Crystal record: ZrMo5 (P4/mmm)

ZrMo5 was built from ScMo5 (P4/mmm) by replacing Sc by La, then replacing La by Zr.

The geometry is from PBEsol (420 eV cutoff) under symmetry constraints. Values from the machine-learned potential PET-OMat-S and r2SCAN follow a separate relaxation.

Computing times, on virtual CPUs of a shared AMD EPYC server
Method | k-points | One run
PBEsol | 13×13×4 | 26 s on 1 CPU
r2SCAN | 13×13×4 | 39 s on 1 CPU
PET-OMat-S | n/a | under 1 s on 1 CPU
One run is the wall time to compute the 6-atom cell from scratch, at fixed geometry with those k-points, plus any analysis of its bands, orbitals and charges, which differs between methods.

The density of states is a broadened average over interpolated bands, and can be 20% or more from the value at the Fermi level itself.

data_ZrMo5
_symmetry_space_group_name_H-M 'P4/mmm'
_symmetry_Int_Tables_number 123
_cell_length_a 3.165
_cell_length_b 3.165
_cell_length_c 9.686
_cell_angle_alpha 90
_cell_angle_beta 90
_cell_angle_gamma 90
loop_
_atom_site_label
_atom_site_fract_x
_atom_site_fract_y
_atom_site_fract_z
Zr1 0 0 0
Mo1 0.5 0.5 0.5
Mo2 0 0 0.3379
Mo3 0.5 0.5 0.1826

At 0 K, PBEsol finds no imaginary vibration at the zone centre.

Property | Method and value
Formation energy (eV/atom) | PBEsol gives −0.029, PET-OMat-S gives −0.021, r2SCAN gives −0.018
Volume per atom (Å³) | PBEsol gives 16.18, PET-OMat-S gives 16.68, r2SCAN gives 16.56
Bulk modulus (GPa) | PBEsol gives 231, PET-OMat-S gives 207, r2SCAN gives 222
Density of states at E_F (states/eV per atom) | PBEsol gives 0.59, r2SCAN gives 0.54
Shear modulus (GPa) | PBEsol gives 99, PET-OMat-S gives 83, r2SCAN gives 97
Debye temperature from elasticity (K) | PBEsol gives 420, PET-OMat-S gives 386, r2SCAN gives 416
Highest phonon at Γ (cm⁻¹) | PBEsol gives 264, PET-OMat-S gives 251, r2SCAN gives 268

It has no band gap in PBEsol, and the states at the Fermi level are mainly Mo d.